Relaxed structures: TaS2

Sheets with different numbers of (0001) layers were taken from layered TaS2, stacked as in the bulk. Each sheet stands free in vacuum, and its atoms and in-plane lattice relaxed.

A sheet of TaS2 (P-3m1), 1 layer, relaxed in rev-vdW-DF2 (VASP):
3
Lattice="3.3553 0 0 -1.6776 2.9058 0 0 0 16.0893" pbc="T T F"
S 1.678 0.969 6.505
Ta 0 0 8.045
S 0 1.937 9.584

A sheet of TaS2 (P-3m1), 1 layer, relaxed in LDA (GPAW):
3
Lattice="3.3002 0 0 -1.6501 2.8581 0 0 0 16.0893" pbc="T T F"
S 1.65 0.953 6.518
Ta 0 0 8.045
S 0 1.905 9.571

A sheet of TaS2 (P-3m1), 2 layers, relaxed in rev-vdW-DF2 (VASP):
6
Lattice="3.3517 0 0 -1.6758 2.9026 0 0 0 21.9838" pbc="T T F"
S 1.676 0.968 6.502
Ta 0 0 8.047
S 0 1.935 9.587
S 1.676 0.968 12.397
Ta 0 0 13.937
S 0 1.935 15.482

A sheet of TaS2 (P-3m1), 2 layers, relaxed in LDA (GPAW):
6
Lattice="3.2943 0 0 -1.6472 2.853 0 0 0 21.9838" pbc="T T F"
S 1.647 0.951 6.606
Ta 0 0 8.14
S 0 1.902 9.67
S 1.647 0.951 12.314
Ta 0 0 13.844
S 0 1.902 15.378

A sheet of TaS2 (P-3m1), 4 layers, relaxed in r2SCAN+D3(BJ) (VASP):
12
Lattice="3.3659 0 0 -1.6829 2.9149 0 0 0 33.7726" pbc="T T F"
S 1.683 0.972 6.483
Ta 0 0 8.004
S 0 1.943 9.52
S 1.683 0.972 12.408
Ta 0 0 13.926
S 0 1.943 15.443
S 1.683 0.972 18.33
Ta 0 0 19.847
S 0 1.943 21.364
S 1.683 0.972 24.253
Ta 0 0 25.768
S 0 1.943 27.29

A sheet of TaS2 (P-3m1), 4 layers, relaxed in rev-vdW-DF2 (VASP):
12
Lattice="3.3507 0 0 -1.6754 2.9018 0 0 0 33.7726" pbc="T T F"
S 1.675 0.967 6.494
Ta 0 0 8.04
S 0 1.935 9.58
S 1.675 0.967 12.391
Ta 0 0 13.935
S 0 1.935 15.479
S 1.675 0.967 18.294
Ta 0 0 19.838
S 0 1.935 21.382
S 1.675 0.967 24.193
Ta 0 0 25.733
S 0 1.935 27.278

A sheet of TaS2 (P-3m1), 4 layers, relaxed in LDA (GPAW):
12
Lattice="3.2916 0 0 -1.6458 2.8506 0 0 0 33.7726" pbc="T T F"
S 1.646 0.95 6.776
Ta 0 0 8.312
S 0 1.9 9.843
S 1.646 0.95 12.489
Ta 0 0 14.026
S 0 1.9 15.561
S 1.646 0.95 18.212
Ta 0 0 19.747
S 0 1.9 21.283
S 1.646 0.95 23.93
Ta 0 0 25.46
S 0 1.9 26.996
